Relaxed structures: Al2NP

The amount of Si in Al2NP was varied, by putting it in place of one Al atom (4-fold site) in cells of 28, 16 and 8 atoms. In each cell the atoms and the lattice relaxed.

Si substituting for Al (4-fold site) in Al2NP (R3m), 7.14% Si, relaxed in PBE (VASP):
{"group": "R3", "cell": {"a": 9.187, "c": 17.44}, "sites": [["Al", "3a", 0, 0, 0.8448], ["Al", "9b", 0.0452, 0.8084, 0.0401], ["Al", "9b", 0.0491, 0.8064, 0.5094], ["Al", "9b", 0.1431, 0.43, 0.8449], ["Al", "9b", 0.1467, 0.4315, 0.3736], ["N", "3a", 0, 0, 0.4739], ["N", "9b", 0.0454, 0.809, 0.1493], ["N", "9b", 0.1424, 0.4297, 0.4828], ["P", "3a", 0, 0, 0.9793], ["P", "9b", 0.0499, 0.8111, 0.6446], ["P", "9b", 0.1457, 0.4333, 0.9827], ["Si", "3a", 0, 0, 0.3702]]}

Si substituting for Al (4-fold site) in Al2NP (R3m), 12.5% Si, relaxed in PBE (VASP):
{"group": "R3m", "cell": {"a": 6.92, "c": 17.407}, "sites": [["Al", "3a", 0, 0, 0.5127], ["Al", "9b", 0.0047, 0.5023, 0.9826], ["Al", "9b", 0.1697, 0.3393, 0.8471], ["N", "3a", 0, 0, 0.882], ["N", "9b", 0.0017, 0.5008, 0.8738], ["P", "3a", 0, 0, 0.3784], ["P", "9b", 0.168, 0.336, 0.7097], ["Si", "3a", 0, 0, 0.9873]]}

Si substituting for Al (4-fold site) in Al2NP (R3m), 25% Si, relaxed in PBE (VASP):
8
Lattice="1.7221 -2.9827 0 3.4442 0 0 0 1.9885 11.5127" pbc="T T T"
P 3.444 0 2.2
Si 1.722 -0.994 3.203
N 1.722 -0.994 4.977
Al 3.444 -1.988 5.5
P 1.722 0.994 7.831
Al 3.444 0 8.889
N 3.444 0 10.822
Al 1.722 -0.994 11.263
